Computed properties of RbAuS2 (Cmcm)

The starting structure is a calculated one from the Alexandria database (agm005669689).

Structure relaxed by HSE06 in the program VASP. Also run on that structure: mBEEF (VASP). Relaxed separately: r2SCAN (VASP) and the machine-learned potential PET-OMAD-S.

Computing times, on virtual CPUs of a shared Intel Xeon server
Method | k-points | One run
HSE06 (VASP) | 2×2×2 | 3.1 min on 2 CPUs
r2SCAN (VASP) | 5×5×4 | 5.4 min on 1 CPU
mBEEF (VASP) | 5×5×4 | 5.8 min on 1 CPU
PET-OMAD-S | n/a | under 1 s on 1 CPU
One run is the wall time to compute the 8-atom cell from scratch, at fixed geometry with those k-points, plus any analysis of its bands, orbitals and charges, which differs between methods. Semilocal runs correct the energies, forces and stresses of HSE06 (VASP) for a coarse k-mesh, and a single run's time leaves them out.

The formation energy's elemental references include the S8 molecule. mBEEF is a meta-GGA that was fitted to molecules, solids and adsorption together. mBEEF typically makes a semiconductor's gap 0.5 eV too narrow. The HSE06 k-mesh is coarse, which can put its gap about 0.1 eV off.

The crystal is orthorhombic (Cmcm). Its primitive cell in fractional coordinates:
a, b, c = 7.555, 7.555, 6.982 Å; α, β, γ = 90°, 90°, 135.33°
S 0.612 0.388 0.0027
S 0.388 0.612 0.9973
S 0.388 0.612 0.5027
S 0.612 0.388 0.4973
Rb 0.8226 0.1774 0.75
Rb 0.1774 0.8226 0.25
Au 0.5016 0.4984 0.75
Au 0.4984 0.5016 0.25

At 0 K, PBEsol in the program Quantum ESPRESSO finds no imaginary vibration at the zone centre, though PET-OMAD-S finds a vibration that is very soft or unstable.

Band gap (eV): HSE06 gives 2.06, r2SCAN gives 1.21, mBEEF gives 1.42
Formation energy (eV/atom): HSE06 gives −0.610, r2SCAN gives −0.693, PET-OMAD-S gives −0.587
Volume per atom (Å³): HSE06 gives 35.02, r2SCAN gives 34.55, PET-OMAD-S gives 33.12
Harmonic-mean electron mass (m_e): r2SCAN gives 0.620, mBEEF gives 0.654
Harmonic-mean hole mass (m_e): r2SCAN gives 1.23
Highest TO phonon at Γ (cm⁻¹): PET-OMAD-S gives 343

In HSE06 the gap is indirect; the conduction edge is mainly Au d and S p.